Relaxed structures: LiMg

In LiMg, every Mg atom was replaced by Sc, Ag, Hg or Pb. Each began in the structure of LiMg, and the atoms and the lattice relaxed within its symmetry.

LiMg (Pm-3m), relaxed in LDA (Quantum ESPRESSO):
{"group": "Pm-3m", "cell": {"a": 3.355}, "sites": [["Li", "1a", 0, 0, 0], ["Mg", "1b", 0.5, 0.5, 0.5]]}

LiMg (Pm-3m), relaxed in r2SCAN+D3(BJ) (GPAW):
{"group": "Pm-3m", "cell": {"a": 3.396}, "sites": [["Li", "1a", 0, 0, 0], ["Mg", "1b", 0.5, 0.5, 0.5]]}

LiSc (Pm-3m), relaxed in PBEsol (VASP):
{"group": "Pm-3m", "cell": {"a": 3.45}, "sites": [["Li", "1a", 0, 0, 0], ["Sc", "1b", 0.5, 0.5, 0.5]]}

LiAg (Pm-3m), relaxed in PBEsol (VASP):
{"group": "Pm-3m", "cell": {"a": 3.1}, "sites": [["Ag", "1b", 0.5, 0.5, 0.5], ["Li", "1a", 0, 0, 0]]}

LiHg (Pm-3m), relaxed in PBEsol (VASP):
{"group": "Pm-3m", "cell": {"a": 3.252}, "sites": [["Hg", "1b", 0.5, 0.5, 0.5], ["Li", "1a", 0, 0, 0]]}

LiPb (Pm-3m), relaxed in PBEsol (VASP):
{"group": "Pm-3m", "cell": {"a": 3.504}, "sites": [["Li", "1a", 0, 0, 0], ["Pb", "1b", 0.5, 0.5, 0.5]]}

LiPb (Pm-3m), relaxed in LDA (Quantum ESPRESSO):
{"group": "Pm-3m", "cell": {"a": 3.454}, "sites": [["Li", "1a", 0, 0, 0], ["Pb", "1b", 0.5, 0.5, 0.5]]}

LiPb (Pm-3m), relaxed in r2SCAN+D3(BJ) (GPAW):
{"group": "Pm-3m", "cell": {"a": 3.502}, "sites": [["Li", "1a", 0, 0, 0], ["Pb", "1b", 0.5, 0.5, 0.5]]}

LiHg (Pm-3m), held on the lattice of LiMg, relaxed in PBEsol (VASP):
{"group": "Pm-3m", "cell": {"a": 3.409}, "sites": [["Hg", "1b", 0.5, 0.5, 0.5], ["Li", "1a", 0, 0, 0]]}
